Rb4Mn3ZnF12 (Im-3m)

The starting structure is that of K4MgCu3F12 (Im-3m), with Cu replaced by Mn, K replaced by Rb, and Mg replaced by Zn.

Method
VASP relaxed the atoms and the lattice in PBE+U, with PBE PAW potentials (F, Mn_pv, Zn, Rb_sv), a 520 eV cutoff, Gaussian smearing of 0.05 eV, U = 3.9 eV on Mn d and 4×4×4 k-points along the computed cell's own vectors. r2SCAN was run once at that geometry, with no U, from the same starting spins. The spins are collinear and spin–orbit coupling is left out, so no moment has an orbital part. An atom's moment is the part within a sphere round it, so the atoms' moments needn't add up to the cell's. In a test, such moments on V to Ni lay typically 0.2 to 0.4 μB from measured ordered moments. In a test, a search of spin orders like the one below ended with antiparallel spins for three in four known antiferromagnets, and with parallel ones for seven in eight ferromagnets.

Computing times, on virtual CPUs of a shared Intel Xeon server
Method | k-points | Work | Runs | Total CPU time
PBE+U (VASP) | 4×4×4 | 1 cell of 20 atoms, relaxed | 4 | 86 min
r2SCAN (VASP) | 4×4×4 | 1 cell of 20 atoms, fixed geometry | 1 | 54 min
A total includes any relaxation, mostly from another method's geometry, and further runs for band edges, spin states, other properties or references, whose cells and meshes can differ.

The PBE+U formation energy is against the pure elements, each relaxed by the same method but with no U on Mn. It includes the fitted corrections of Wang et al. (2021) that the Materials Project uses: −0.462 eV for each F and −1.668 eV for each Mn. In a test on known compounds, such values lay typically 0.05 eV per atom from measured enthalpies, and over 0.18 in one case of ten. It doesn't show whether the crystal is stable against other compounds.

Structure
The crystal is cubic (Im-3m). Its 20-atom cell in fractional coordinates:
a, b, c = 7.413, 7.413, 7.413 Å; α, β, γ = 109.47°, 109.47°, 109.47°
F 0.25 0.5 0.75
F 0.2453 0.2453 0
F 0 0.7547 0.7547
F 0 0.2453 0.2453
F 0.2453 0 0.2453
F 0.7547 0.7547 0
F 0.7547 0 0.7547
F 0.75 0.5 0.25
F 0.5 0.75 0.25
F 0.5 0.25 0.75
F 0.75 0.25 0.5
F 0.25 0.75 0.5
Mn 0.5 0.5 0
Mn 0 0.5 0.5
Mn 0.5 0 0.5
Zn 0 0 0
Rb 0.5 0.5 0.5
Rb 0 0.5 0
Rb 0.5 0 0
Rb 0 0 0.5

Spin moments in μB, in the same order of atoms:
PBE+U: 0.04 0.02 0.02 0.02 −0.02 0.02 −0.02 0.04 0.00 0.00 0.00 0.00 4.67 4.67 −4.66 0.01 0.00 0.00 0.00 0.00
r2SCAN: 0.05 0.02 0.02 0.02 −0.02 0.02 −0.02 0.05 0.00 0.00 0.00 0.00 4.62 4.62 −4.60 0.01 0.00 0.00 0.00 0.00

Results
Property | Method and value
Net spin moment of the 20-atom cell | PBE+U gives 5.00 μB, r2SCAN gives 5.00 μB
Formation energy | PBE+U gives −2.973 eV/atom
Volume | PBE+U gives 15.68 Å³ per atom

In PBE+U the state given has antiparallel spins that don't cancel, and a gap at the computed k-points. Its spins started with sizes of 5 μB on Mn. The crystal was first relaxed from a start with parallel spins, and one other pattern of signs was then tried at that geometry. That lay 10 meV per atom of Mn below the first state, so it was relaxed in its turn and is the one given. The first had parallel spins, with a net moment of 15.00 μB for this cell. So small a difference leaves the true order open. The relaxation kept the symmetry of the atoms and their starting spins. Any distortions of under 0.02 Å were then averaged out.